Relaxed structures: Cd2TeS

One point defect at a time was put into Cd2TeS: Te vacancy; Te interstitial. The perfect cell has 32 atoms. Its lattice was held, and the atoms relaxed.

A neutral Te vacancy in Cd2TeS (P-4m2), 32-atom cell, relaxed in PBE (VASP):
{"group": "Fmm2", "cell": {"a": 17.782, "b": 17.782, "c": 12.506}, "sites": [["Cd", "8c", 0, 0.1293, 0.6166], ["Cd", "8c", 0, 0.141, 0.0844], ["Cd", "8d", 0.0795, 0, 0.3854], ["Cd", "8d", 0.1337, 0, 0.8785], ["Cd", "16e", 0.1292, 0.2454, 0.3927], ["Cd", "16e", 0.2477, 0.1197, 0.6153], ["S", "16e", 0.124, 0.1243, 0.5051], ["S", "16e", 0.127, 0.1239, 0.996], ["Te", "4a", 0, 0, 0.7521], ["Te", "8b", 0.25, 0.25, 0.2477], ["Te", "8c", 0, 0.2424, 0.2556], ["Te", "8d", 0.2281, 0, 0.2609]]}

A neutral Te interstitial in Cd2TeS (P-4m2), 32-atom cell, relaxed in PBE (VASP):
33
Lattice="-6.287 -6.2531 -6.287 6.287 -6.2531 -6.287 6.287 -6.2531 6.287" pbc="T T T"
Cd -0.47 -9.284 -9.207
Te 1.522 -10.875 -7.91
S -1.821 -7.767 -7.672
Cd 5.926 -12.616 -6.515
Cd 3.082 -15.515 -6.392
Cd 3.125 -9.11 -6.391
Cd 0.048 -6.497 -6.384
Cd -6.083 -6.377 -6.165
Te -1.421 -10.93 -4.774
Te 4.566 -10.853 -4.759
S 1.596 -7.79 -4.767
S -4.626 -7.818 -4.669
S 6.712 -13.498 -4.262
Cd 6.41 -9.333 -3.298
Cd 3.111 -12.696 -3.186
Cd 0.038 -9.131 -3.211
Cd 3.196 -6.472 -3.226
Cd -3.137 -6.298 -3.218
S 5.005 -7.74 -1.818
Te 7.942 -11.078 -1.7
S -1.705 -7.869 -1.737
Te 1.585 -10.904 -1.633
Te 1.623 -4.856 -1.522
S -1.24 -1.63 -1.38
Cd 3.604 -9.342 -0.526
Cd 6.434 -6.466 -0.015
Cd 3.06 -3.056 0.106
Te 4.887 -10.959 1.518
Te 10.966 -10.97 1.479
S 7.91 -7.892 1.552
Te 2.513 -8.526 1.925
Cd 6.437 -9.284 3.193
Cd 3.678 -6.385 3.353
